Relaxed structures: HfPtSi2

One point defect at a time was put into HfPtSi2: Pt vacancy; Hf-on-Pt antisite. The perfect cell has 32 atoms. Its lattice was held, and the atoms relaxed.

A neutral Pt vacancy in HfPtSi2 (Pmn21), 32-atom cell, relaxed in r2SCAN (VASP):
31
Lattice="8.1104 0 0 -4.0552 -5.7683 -5.2575 4.0552 5.7683 -5.2575" pbc="T T T"
Si 0.048 -0.856 -8.637
Si 4.008 -0.856 -8.637
Pt 6.083 0.64 -8.578
Si 2.028 -1.536 -7.262
Hf 0.052 -3.417 -7.171
Hf 4.003 -3.417 -7.171
Si 6.083 -1.557 -7.184
Hf 4.021 2.387 -7.163
Hf 8.144 2.387 -7.163
Pt 0.062 -0.6 -6.095
Pt 3.993 -0.6 -6.095
Si -2.028 -4.809 -6.015
Si 2.028 0.928 -5.961
Si 6.083 0.859 -5.971
Si 2.028 -4.93 -5.902
Hf 2.028 -2.379 -4.582
Hf 6.083 -2.351 -4.56
Si -0.094 -4.248 -4.475
Si 4.149 -4.248 -4.475
Si 4.047 1.514 -4.524
Si 8.118 1.514 -4.524
Hf 6.083 3.325 -4.548
Hf 10.138 3.408 -4.517
Pt 2.028 0.611 -3.359
Pt 6.083 0.551 -3.377
Si 0.016 -0.894 -3.334
Si 4.039 -0.894 -3.334
Si 2.028 -1.564 -1.9
Si 6.083 -1.491 -1.858
Pt 0.079 -0.584 -0.634
Pt 3.976 -0.584 -0.634

A neutral Hf-on-Pt antisite in HfPtSi2 (Pmn21), 32-atom cell, relaxed in r2SCAN (VASP) (doubtful: a reported test of magnetic order or of stability may not show what is said of it):
32
Lattice="8.1104 0 0 -4.0552 -5.7683 -5.2575 4.0552 5.7683 -5.2575" pbc="T T T"
Pt 6.083 0.589 -8.783
Si -0.019 -1.024 -8.641
Si 4.074 -1.024 -8.641
Hf 2.028 0.667 -8.596
Si 6.083 -1.495 -7.294
Si 10.138 3.129 -7.286
Hf -0.013 -3.4 -7.214
Hf 4.068 -3.4 -7.214
Si 2.028 -1.675 -7.203
Hf 4.454 2.367 -7.133
Hf 7.712 2.367 -7.133
Pt 0.102 -0.484 -6.235
Pt 3.953 -0.484 -6.235
Si 2.028 1.069 -6.018
Si -2.028 -4.601 -5.911
Si 6.083 0.663 -5.765
Hf 6.083 -2.08 -4.658
Hf 10.138 3.413 -4.653
Si 0.084 -4.01 -4.571
Si 3.971 -4.01 -4.571
Hf 2.028 -2.196 -4.52
Si 4.03 1.469 -4.529
Si 8.135 1.469 -4.529
Hf 6.083 3.265 -4.502
Pt 2.028 0.614 -3.415
Pt 6.083 0.617 -3.286
Si -0.078 -0.849 -3.029
Si 4.134 -0.849 -3.029
Si 2.028 -1.322 -1.83
Si 6.083 0.65 -0.821
Pt 0.171 -0.492 -0.499
Pt 3.884 -0.492 -0.499
